Crystal record: Nb4GaO8 (F-43m)

This crystal was derived from Nb4GaS8 (F-43m) by replacing S by O.

Method
r2SCAN: meta-GGA DFT (VASP), gave the structure
MACE-MPA-0: machine-learned potential, relaxed for itself

Computing times, on virtual CPUs of a shared Intel Xeon server
Method | k-points | One run
r2SCAN (VASP) | 6×6×6 | not given
TM (VASP) | 6×6×6 | not given
MACE-MPA-0 | n/a | under 1 s on 1 CPU
PBEsol+DMFT (w2dynamics) | 6×6×6 | 8.8 min on 8 CPUs
One run is the wall time to compute the 13-atom cell from scratch, at fixed geometry with those k-points, plus any analysis of its bands, orbitals and charges, which differs between methods. DMFT's k-points and times are for primitive cells, which can have fewer atoms, and one run covers its bands and all the iterations of its loop.

The density of states is a broadened average over interpolated bands, and can be 20% or more from the value at the Fermi level itself.

Structure
{"space_group": "F-43m (No. 216)", "abc_angstrom": [8.525, 8.525, 8.525], "angles": [90, 90, 90], "sites": [["O", "16e", 0.1283, 0.1283, 0.1283], ["O", "16e", 0.1275, 0.1275, 0.6275], ["Ga", "4a", 0, 0, 0], ["Nb", "16e", 0.1118, 0.1118, 0.3882]]}

Stability
At 0 K, MACE-MPA-0 finds no imaginary vibration at the zone centre.

Properties
Formation energy (eV/atom): r2SCAN gives −2.381, MACE-MPA-0 gives −2.250
Volume per atom (Å³): r2SCAN gives 11.91, MACE-MPA-0 gives 12.38
Bulk modulus (GPa): MACE-MPA-0 gives 169
Density of states within 0.4 eV of E_F (states/eV per atom): r2SCAN gives 0.43

It has no band gap in r2SCAN, and the states at the Fermi level are mainly Nb d. Dynamical mean-field theory (PBEsol+DMFT in w2dynamics; U = 3.1 eV and J = 0.48 eV on Nb d; a static U of 8 eV on O p) describes the paramagnet at 600 K. Such results depend on U and J, and some true Mott insulators stay metals. The paramagnet is a Fermi liquid. It has a mass enhancement of 1.1 and no large unscreened d moment.